Relaxed structures: MgIrP

The amount of As in MgIrP was varied, by putting it in place of one P atom (next to 3 Ir and 6 Mg) in cells of 54, 27 and 18 atoms. In each cell the atoms and the lattice relaxed.

MgIrP (P-62m), relaxed in PBEsol (VASP):
{"group": "P-62m", "cell": {"a": 6.343, "c": 3.736}, "sites": [["Ir", "3g", 0, 0.7517, 0.5], ["Mg", "3f", 0, 0.4162, 0], ["P", "1a", 0, 0, 0], ["P", "2d", "1/3", "2/3", 0.5]]}

MgIrP (P-62m), relaxed in AM05 (Quantum ESPRESSO):
{"group": "P-62m", "cell": {"a": 6.336, "c": 3.737}, "sites": [["Ir", "3g", 0, 0.7521, 0.5], ["Mg", "3f", 0, 0.4162, 0], ["P", "1a", 0, 0, 0], ["P", "2d", "1/3", "2/3", 0.5]]}

MgIrP (P-62m), relaxed in optPBE-vdW (VASP):
{"group": "P-62m", "cell": {"a": 6.435, "c": 3.773}, "sites": [["Ir", "3g", 0, 0.7515, 0.5], ["Mg", "3f", 0, 0.4161, 0], ["P", "1a", 0, 0, 0], ["P", "2d", "1/3", "2/3", 0.5]]}

As substituting for P (next to 3 Ir and 6 Mg) in MgIrP (P-62m), 5.56% As, relaxed in r2SCAN (VASP):
{"group": "R3", "cell": {"a": 11.032, "c": 22.601}, "sites": [["As", "3a", 0, 0, 0.2475], ["Ir", "9b", 0.0758, 0.4952, 0.9233], ["Ir", "9b", 0.0816, 0.2499, 0.9099], ["Ir", "9b", 0.0816, 0.2504, 0.0811], ["Ir", "9b", 0.0816, 0.249, 0.7449], ["Ir", "9b", 0.082, 0.5011, 0.2512], ["Ir", "9b", 0.0827, 0.4989, 0.0907], ["Mg", "9b", 0.1903, 0.7211, 0.8311], ["Mg", "9b", 0.1931, 0.7196, 0.6655], ["Mg", "9b", 0.1946, 0.1383, 0.5015], ["Mg", "9b", 0.1948, 0.7239, 0.0018], ["Mg", "9b", 0.1956, 0.7249, 0.3336], ["Mg", "9b", 0.1961, 0.137, 0.8326], ["P", "3a", 0, 0, 0.0833], ["P", "3a", 0, 0, 0.4166], ["P", "3a", 0, 0, 0.5836], ["P", "3a", 0, 0, 0.7505], ["P", "3a", 0, 0, 0.9171], ["P", "9b", 0.0003, 0.6663, 0.0832], ["P", "9b", 0.0017, 0.6674, 0.9166], ["P", "9b", 0.0027, 0.3302, 0.167], ["P", "9b", 0.0039, 0.3368, 0.6664]]}

As substituting for P (next to 3 Ir and 6 Mg) in MgIrP (P-62m), 5.56% As, relaxed in PBEsol (VASP):
{"group": "R3", "cell": {"a": 10.996, "c": 22.568}, "sites": [["As", "3a", 0, 0, 0.581], ["Ir", "9b", 0.0755, 0.4953, 0.2561], ["Ir", "9b", 0.0818, 0.2502, 0.4146], ["Ir", "9b", 0.0818, 0.2491, 0.079], ["Ir", "9b", 0.0819, 0.5012, 0.5843], ["Ir", "9b", 0.082, 0.2502, 0.2438], ["Ir", "9b", 0.0828, 0.2505, 0.7567], ["Mg", "9b", 0.19, 0.7206, 0.1646], ["Mg", "9b", 0.1931, 0.14, 0.3322], ["Mg", "9b", 0.1945, 0.7236, 0.3351], ["Mg", "9b", 0.1945, 0.1384, 0.8347], ["Mg", "9b", 0.1954, 0.7243, 0.6669], ["Mg", "9b", 0.1958, 0.1372, 0.1659], ["P", "3a", 0, 0, 0.0836], ["P", "3a", 0, 0, 0.2502], ["P", "3a", 0, 0, 0.4166], ["P", "3a", 0, 0, 0.75], ["P", "3a", 0, 0, 0.9171], ["P", "9b", 0.0003, 0.6663, 0.4165], ["P", "9b", 0.0015, 0.6674, 0.25], ["P", "9b", 0.0025, 0.3301, 0.5003], ["P", "9b", 0.0034, 0.3363, 0.9999]]}

As substituting for P (next to 3 Ir and 6 Mg) in MgIrP (P-62m), 5.56% As, relaxed in optPBE-vdW (VASP):
{"group": "R3", "cell": {"a": 11.139, "c": 22.956}, "sites": [["As", "3a", 0, 0, 0.2461], ["Ir", "9b", 0.0756, 0.4953, 0.9252], ["Ir", "9b", 0.0809, 0.2478, 0.7439], ["Ir", "9b", 0.0816, 0.25, 0.079], ["Ir", "9b", 0.0818, 0.502, 0.2529], ["Ir", "9b", 0.0819, 0.2497, 0.9077], ["Ir", "9b", 0.0828, 0.2501, 0.4265], ["Mg", "9b", 0.1882, 0.7198, 0.8302], ["Mg", "9b", 0.1919, 0.718, 0.6651], ["Mg", "9b", 0.1937, 0.1383, 0.5023], ["Mg", "9b", 0.1949, 0.1377, 0.3354], ["Mg", "9b", 0.1955, 0.7253, 0.3339], ["Mg", "9b", 0.1968, 0.136, 0.8324], ["P", "3a", 0, 0, 0.0834], ["P", "3a", 0, 0, 0.4168], ["P", "3a", 0, 0, 0.5838], ["P", "3a", 0, 0, 0.7509], ["P", "3a", 0, 0, 0.9171], ["P", "9b", 0.0006, 0.6658, 0.0831], ["P", "9b", 0.0025, 0.6675, 0.9164], ["P", "9b", 0.0048, 0.3285, 0.1671], ["P", "9b", 0.0057, 0.3378, 0.6661]]}

As substituting for P (next to 3 Ir and 6 Mg) in MgIrP (P-62m), 11.1% As, relaxed in r2SCAN (VASP):
{"group": "R3", "cell": {"a": 11.075, "c": 11.233}, "sites": [["As", "3a", 0, 0, 0.8358], ["Ir", "9b", 0.1616, 0.7528, 0.4957], ["Ir", "9b", 0.1641, 0.7475, 0.8375], ["Ir", "9b", 0.1673, 0.7521, 0.1656], ["Mg", "9b", 0.056, 0.1973, 0.0031], ["Mg", "9b", 0.0569, 0.1967, 0.6641], ["Mg", "9b", 0.0572, 0.1946, 0.3336], ["P", "3a", 0, 0, 0.1655], ["P", "3a", 0, 0, 0.5003], ["P", "9b", 0.0005, 0.3345, 0.5003], ["P", "9b", 0.0018, 0.6673, 0.6662]]}

As substituting for P (next to 3 Ir and 6 Mg) in MgIrP (P-62m), 11.1% As, relaxed in PBEsol (VASP):
{"group": "R3", "cell": {"a": 11.038, "c": 11.229}, "sites": [["As", "3a", 0, 0, 0.1691], ["Ir", "9b", 0.1618, 0.7529, 0.829], ["Ir", "9b", 0.1645, 0.7479, 0.1705], ["Ir", "9b", 0.1674, 0.7521, 0.4993], ["Mg", "9b", 0.0557, 0.1973, 0.3363], ["Mg", "9b", 0.0567, 0.1943, 0.6669], ["Mg", "9b", 0.0568, 0.1967, 0.9976], ["P", "3a", 0, 0, 0.4988], ["P", "3a", 0, 0, 0.8337], ["P", "9b", 0.0005, 0.3344, 0.8337], ["P", "9b", 0.0017, 0.6672, 0.9996]]}

As substituting for P (next to 3 Ir and 6 Mg) in MgIrP (P-62m), 11.1% As, relaxed in optPBE-vdW (VASP):
{"group": "R3", "cell": {"a": 11.193, "c": 11.367}, "sites": [["As", "3a", 0, 0, 0.1664], ["Ir", "9b", 0.1619, 0.7534, 0.8332], ["Ir", "9b", 0.1641, 0.7466, 0.179], ["Ir", "9b", 0.1682, 0.7528, 0.4905], ["Mg", "9b", 0.0524, 0.1954, 0.9959], ["Mg", "9b", 0.0563, 0.1975, 0.3362], ["Mg", "9b", 0.0596, 0.1957, 0.6661], ["P", "3a", 0, 0, 0.4954], ["P", "3a", 0, 0, 0.8356], ["P", "9b", 0.0002, 0.3352, 0.8321], ["P", "9b", 0.0025, 0.6619, 0.668]]}

As substituting for P (next to 3 Ir and 6 Mg) in MgIrP (P-62m), 16.7% As, relaxed in r2SCAN (VASP):
{"group": "P-6", "cell": {"a": 6.406, "c": 7.498}, "sites": [["As", "1a", 0, 0, 0], ["Ir", "3j", 0.4297, 0.349, 0], ["Ir", "3k", 0.4189, 0.3315, 0.5], ["Mg", "6l", 0.0827, 0.3363, 0.2533], ["P", "1b", 0, 0, 0.5], ["P", "1c", "1/3", "2/3", 0], ["P", "1d", "1/3", "2/3", 0.5], ["P", "2i", "2/3", "1/3", 0.2494]]}

As substituting for P (next to 3 Ir and 6 Mg) in MgIrP (P-62m), 16.7% As, relaxed in PBEsol (VASP):
{"group": "P-6", "cell": {"a": 6.384, "c": 7.497}, "sites": [["As", "1a", 0, 0, 0], ["Ir", "3j", 0.4299, 0.3501, 0], ["Ir", "3k", 0.4183, 0.3312, 0.5], ["Mg", "6l", 0.0832, 0.3363, 0.2534], ["P", "1b", 0, 0, 0.5], ["P", "1c", "1/3", "2/3", 0], ["P", "1d", "1/3", "2/3", 0.5], ["P", "2i", "2/3", "1/3", 0.2495]]}

As substituting for P (next to 3 Ir and 6 Mg) in MgIrP (P-62m), 16.7% As, relaxed in AM05 (Quantum ESPRESSO):
{"group": "P-6", "cell": {"a": 6.378, "c": 7.491}, "sites": [["As", "1a", 0, 0, 0], ["Ir", "3j", 0.4303, 0.3497, 0], ["Ir", "3k", 0.4185, 0.3306, 0.5], ["Mg", "6l", 0.0833, 0.3364, 0.253], ["P", "1b", 0, 0, 0.5], ["P", "1c", "1/3", "2/3", 0], ["P", "1d", "1/3", "2/3", 0.5], ["P", "2i", "2/3", "1/3", 0.2497]]}

As substituting for P (next to 3 Ir and 6 Mg) in MgIrP (P-62m), 16.7% As, relaxed in optPBE-vdW (VASP):
{"group": "P-6", "cell": {"a": 6.479, "c": 7.575}, "sites": [["As", "1a", 0, 0, 0], ["Ir", "3j", 0.4311, 0.3533, 0], ["Ir", "3k", 0.4178, 0.3306, 0.5], ["Mg", "6l", 0.0829, 0.3362, 0.2538], ["P", "1b", 0, 0, 0.5], ["P", "1c", "1/3", "2/3", 0], ["P", "1d", "1/3", "2/3", 0.5], ["P", "2i", "2/3", "1/3", 0.2491]]}

As substituting for P (next to 3 Ir and 6 Mg) in MgIrP (P-62m), 16.7% As, relaxed in SCAN (GPAW):
{"group": "P-6", "cell": {"a": 6.351, "c": 7.479}, "sites": [["As", "1a", 0, 0, 0], ["Ir", "3j", 0.4287, 0.3471, 0], ["Ir", "3k", 0.4189, 0.3312, 0.5], ["Mg", "6l", 0.0832, 0.3365, 0.2531], ["P", "1b", 0, 0, 0.5], ["P", "1c", "1/3", "2/3", 0], ["P", "1d", "1/3", "2/3", 0.5], ["P", "2i", "2/3", "1/3", 0.2495]]}
